Orthorhombic Sc2O2S from first principles

This crystal was derived from Bi2O2S (Pnnm) by replacing Bi by Sc.

Our DFT code relaxed the cell in r2SCAN, with our DFT code's soft PAW datasets, plane waves to 500 eV, Gaussian smearing of 0.02 eV. That geometry also served for the hybrid HSE06 (VASP). A copy was also relaxed with PBEsol (our DFT code) and the machine-learned potential MACE-MPA-0.

Computing times, on virtual CPUs of a shared AMD EPYC server
Method | k-points | One run
r2SCAN (our DFT code) | 7×2×7 | 33 s on 1 CPU
PBEsol (our DFT code) | 7×2×7 | 19 s on 1 CPU
OFR2 (VASP) | 7×2×7 | not given
PBE0 (VASP) | 4×1×4 | not given
HSE06 (VASP) | 4×1×4 | not given
HSE06+BSE (VASP) | 7×2×7 | not given
MACE-MPA-0 | n/a | under 1 s on 1 CPU
One run is the wall time to compute the 10-atom cell from scratch, at fixed geometry with those k-points, plus any analysis of its bands, orbitals and charges, which differs between methods. The time of a method with +BSE in its name includes its semilocal bands and screening, but not the run whose gap it borrows.

An atom moved by 1.9 Å as the cell relaxed, so its bonds may not be those that it was built with. The formation energy's elemental references include the S8 molecule.

Property | r2SCAN | HSE06 | PBEsol | MACE-MPA-0
Band gap (eV) | 3.05 | 3.84 | 2.64 | n/a
Formation energy (eV/atom) | −3.350 | n/a | −3.111 | −3.118
Volume per atom (Å³) | 15.68 | n/a | 15.39 | 15.97
Mean static permittivity | 14.7 | n/a | 15.5 | n/a
Bulk modulus (GPa) | n/a | n/a | 122 | 96
Harmonic-mean electron mass (m_e) | 0.725 | n/a | 0.659 | n/a
Harmonic-mean hole mass (m_e) | 1.59 | n/a | 1.60 | n/a
Mean electronic permittivity | 4.94 | n/a | 5.47 | n/a

In r2SCAN the valence edge is mainly S p; the conduction edge is mainly Sc d. Excitons were added by the Bethe-Salpeter equation (HSE06+BSE, in VASP), on PBEsol bands moved rigidly to the gap of HSE06. A supercell's folded zone can make an indirect gap and its exciton count as direct. In tests, such excitons' binding energies lay up to 35% above those of published calculations. The ions are held still. In a polar crystal their screening weakens the real binding, at times severalfold if it is well under 1 eV. The equation's k-mesh and limited bands can put its refractive index 5% off, or 10% near the absorption edge. HSE06's gap is often 1 to 3 eV too narrow in a wide-gap crystal, and about 1 eV in a thin film, which puts the excitons too low by as much, and an index up to 15% too high. In HSE06+BSE, the lowest direct exciton's binding energy is 0.52 eV, the lowest bright exciton's energy is 3.71 eV and the mean refractive index at 589 nm is 2.46. The binding energy counts from the smallest direct gap, and that exciton is dark or weak.

A sample of this composition has been made, with a cell that fits P63/mmc (Julien-Pouzol et al., 1978).

At 0 K, r2SCAN finds no imaginary vibration at the zone centre, though MACE-MPA-0 finds it unstable, with imaginary vibration in a supercell of 40 atoms (down to 42i cm⁻¹).

The crystal is orthorhombic, Immm (No. 71), with a = 3.477 Å, b = 3.969 Å, c = 11.360 Å. Its sites are O 4i (0, 0, 0.2760); S 2a (0, 0, 0); Sc 4j (1/2, 0, 0.1682). Sc has 4 O at 2.08 to 2.13 and 2 S at 2.58 Å.